Computed properties of Hf3S2Se2Te2 (C2/m)

The starting structure is that of HfS2 (P-3m1), with 1/3 of the S replaced by Se and 1/3 of the S replaced by Te in one ordered arrangement.

We optimised the atoms and lattice with plane-wave rev-vdW-DF2 in Quantum ESPRESSO, keeping the symmetry.

Computing times, on virtual CPUs of a shared server
Method | k-points | One run
rev-vdW-DF2 (Quantum ESPRESSO) | 9×9×4 | 8.3 min on 16 CPUs
One run is the wall time to compute the 9-atom cell from scratch, at fixed geometry with those k-points, plus any analysis of its bands, orbitals and charges, which differs between methods.

The density of states is a broadened average over interpolated bands, and can be 20% or more from the value at the Fermi level itself. The orbitals' densities at the program's own Fermi level add up to more than the rev-vdW-DF2 density of states. Two such values in three are over 10% too low, and some by half. The formation energy's elemental references include the S8 molecule. A review of the runs doubts the density of states, as the average over energy may be far from the value at the Fermi level itself, and can even change the other way.

The crystal is monoclinic, C2/m (No. 12), with a = 14.442 Å, b = 3.772 Å, c = 9.416 Å, β = 109.5°. Its sites are S 4i (0.3533, 0, 0.491); Se 4i (0.0233, 0, 0.812); Te 4i (0.7098, 0, 0.140); Hf 4i (0.1677, 0, 0.344), 2b (0, 1/2, 0).

Formation energy (eV/atom): rev-vdW-DF2 gives −1.300
Volume per atom (Å³): rev-vdW-DF2 gives 26.86
Density of states at E_F (states/eV per atom): rev-vdW-DF2 gives 0.09

It has no band gap in rev-vdW-DF2, and the states at the Fermi level are mainly Hf d and Te p.